Relaxed structures: HfTiTa2Si8

Biaxial strain was applied to HfTiTa2Si8 in the (001) plane. Positive strain is tensile. Indices refer to the conventional cell of the ordered crystal (Pm). The atoms and the rest of the lattice relaxed, so that the only stress is the imposed one.

HfTiTa2Si8 (Pm), -1.2% biaxial strain in the (001) plane, relaxed in r2SCAN (VASP):
{"group": "Pm", "cell": {"a": 7.05, "b": 3.542, "c": 7.332, "beta": 103.87}, "sites": [["Hf", "1a", 0.0534, 0, 0.2118], ["Si", "1a", 0.228, 0, 0.8809], ["Si", "1a", 0.3769, 0, 0.5066], ["Si", "1a", 0.7113, 0, 0.88], ["Si", "1a", 0.8757, 0, 0.5044], ["Si", "1b", 0.1285, 0.5, 0.5074], ["Si", "1b", 0.2848, 0.5, 0.1047], ["Si", "1b", 0.625, 0.5, 0.5054], ["Si", "1b", 0.7682, 0.5, 0.1043], ["Ta", "1a", 0.557, 0, 0.223], ["Ta", "1b", 0.9455, 0.5, 0.7872], ["Ti", "1b", 0.4458, 0.5, 0.7844]]}

HfTiTa2Si8 (Pm), -1.2% biaxial strain in the (001) plane, relaxed in PBE (VASP):
{"group": "Pm", "cell": {"a": 7.102, "b": 3.56, "c": 7.352, "beta": 103.94}, "sites": [["Hf", "1a", 0.0534, 0, 0.2116], ["Si", "1a", 0.2278, 0, 0.8788], ["Si", "1a", 0.377, 0, 0.507], ["Si", "1a", 0.7105, 0, 0.8782], ["Si", "1a", 0.8756, 0, 0.5043], ["Si", "1b", 0.1287, 0.5, 0.5075], ["Si", "1b", 0.2853, 0.5, 0.106], ["Si", "1b", 0.6249, 0.5, 0.5056], ["Si", "1b", 0.7685, 0.5, 0.1059], ["Ta", "1a", 0.5569, 0, 0.2229], ["Ta", "1b", 0.9455, 0.5, 0.7877], ["Ti", "1b", 0.4459, 0.5, 0.7844]]}

HfTiTa2Si8 (Pm), -2.4% biaxial strain in the (001) plane, relaxed in r2SCAN (VASP):
{"group": "Pm", "cell": {"a": 6.965, "b": 3.499, "c": 7.405, "beta": 103.56}, "sites": [["Hf", "1a", 0.0534, 0, 0.2128], ["Si", "1a", 0.2287, 0, 0.8821], ["Si", "1a", 0.3766, 0, 0.5065], ["Si", "1a", 0.7109, 0, 0.8804], ["Si", "1a", 0.8761, 0, 0.5046], ["Si", "1b", 0.1284, 0.5, 0.5074], ["Si", "1b", 0.2852, 0.5, 0.1036], ["Si", "1b", 0.6253, 0.5, 0.5059], ["Si", "1b", 0.7672, 0.5, 0.1025], ["Ta", "1a", 0.5578, 0, 0.2254], ["Ta", "1b", 0.9456, 0.5, 0.7864], ["Ti", "1b", 0.4449, 0.5, 0.7823]]}

HfTiTa2Si8 (Pm), -2.4% biaxial strain in the (001) plane, relaxed in PBE (VASP):
{"group": "Pm", "cell": {"a": 7.016, "b": 3.517, "c": 7.43, "beta": 103.62}, "sites": [["Hf", "1a", 0.0534, 0, 0.2128], ["Si", "1a", 0.2286, 0, 0.8802], ["Si", "1a", 0.3767, 0, 0.5069], ["Si", "1a", 0.7101, 0, 0.8787], ["Si", "1a", 0.8761, 0, 0.5046], ["Si", "1b", 0.1285, 0.5, 0.5076], ["Si", "1b", 0.2857, 0.5, 0.1048], ["Si", "1b", 0.6252, 0.5, 0.5061], ["Si", "1b", 0.7674, 0.5, 0.1038], ["Ta", "1a", 0.5577, 0, 0.2255], ["Ta", "1b", 0.9456, 0.5, 0.7868], ["Ti", "1b", 0.445, 0.5, 0.7821]]}

HfTiTa2Si8 (Pm), -3.6% biaxial strain in the (001) plane, relaxed in r2SCAN (VASP):
{"group": "Pm", "cell": {"a": 6.879, "b": 3.456, "c": 7.491, "beta": 103.22}, "sites": [["Hf", "1a", 0.0533, 0, 0.2141], ["Si", "1a", 0.2297, 0, 0.8833], ["Si", "1a", 0.3762, 0, 0.5065], ["Si", "1a", 0.7102, 0, 0.8808], ["Si", "1a", 0.8766, 0, 0.505], ["Si", "1b", 0.1283, 0.5, 0.5075], ["Si", "1b", 0.286, 0.5, 0.1024], ["Si", "1b", 0.6257, 0.5, 0.5067], ["Si", "1b", 0.7656, 0.5, 0.1003], ["Ta", "1a", 0.5589, 0, 0.2289], ["Ta", "1b", 0.9455, 0.5, 0.7852], ["Ti", "1b", 0.4439, 0.5, 0.7793]]}

HfTiTa2Si8 (Pm), -3.6% biaxial strain in the (001) plane, relaxed in PBE (VASP):
{"group": "Pm", "cell": {"a": 6.929, "b": 3.473, "c": 7.521, "beta": 103.27}, "sites": [["Hf", "1a", 0.0534, 0, 0.2142], ["Si", "1a", 0.2297, 0, 0.8817], ["Si", "1a", 0.3762, 0, 0.5068], ["Si", "1a", 0.7095, 0, 0.8794], ["Si", "1a", 0.8767, 0, 0.5049], ["Si", "1b", 0.1283, 0.5, 0.5076], ["Si", "1b", 0.2865, 0.5, 0.1034], ["Si", "1b", 0.6256, 0.5, 0.5069], ["Si", "1b", 0.7657, 0.5, 0.1016], ["Ta", "1a", 0.5588, 0, 0.2291], ["Ta", "1b", 0.9456, 0.5, 0.7854], ["Ti", "1b", 0.444, 0.5, 0.779]]}

HfTiTa2Si8 (Pm), -3.6% biaxial strain in the (001) plane, other dimensions held, relaxed in r2SCAN (VASP):
{"group": "Pm", "cell": {"a": 6.879, "b": 3.456, "c": 7.246, "beta": 103.7}, "sites": [["Hf", "1a", 0.0531, 0, 0.2113], ["Si", "1a", 0.2292, 0, 0.8798], ["Si", "1a", 0.3768, 0, 0.5075], ["Si", "1a", 0.7096, 0, 0.8787], ["Si", "1a", 0.8761, 0, 0.5046], ["Si", "1b", 0.1287, 0.5, 0.5073], ["Si", "1b", 0.2846, 0.5, 0.1043], ["Si", "1b", 0.625, 0.5, 0.5063], ["Si", "1b", 0.768, 0.5, 0.1035], ["Ta", "1a", 0.5567, 0, 0.2225], ["Ta", "1b", 0.9463, 0.5, 0.7893], ["Ti", "1b", 0.4458, 0.5, 0.7849]]}

HfTiTa2Si8 (Pm), -3.6% biaxial strain in the (001) plane, other dimensions held, relaxed in PBE (VASP):
{"group": "Pm", "cell": {"a": 6.929, "b": 3.473, "c": 7.258, "beta": 103.79}, "sites": [["Hf", "1a", 0.0531, 0, 0.2112], ["Si", "1a", 0.2291, 0, 0.878], ["Si", "1a", 0.3769, 0, 0.5079], ["Si", "1a", 0.7089, 0, 0.8771], ["Si", "1a", 0.8761, 0, 0.5045], ["Si", "1b", 0.1288, 0.5, 0.5074], ["Si", "1b", 0.2849, 0.5, 0.1055], ["Si", "1b", 0.6249, 0.5, 0.5065], ["Si", "1b", 0.7683, 0.5, 0.1049], ["Ta", "1a", 0.5566, 0, 0.2223], ["Ta", "1b", 0.9465, 0.5, 0.7899], ["Ti", "1b", 0.4459, 0.5, 0.7849]]}
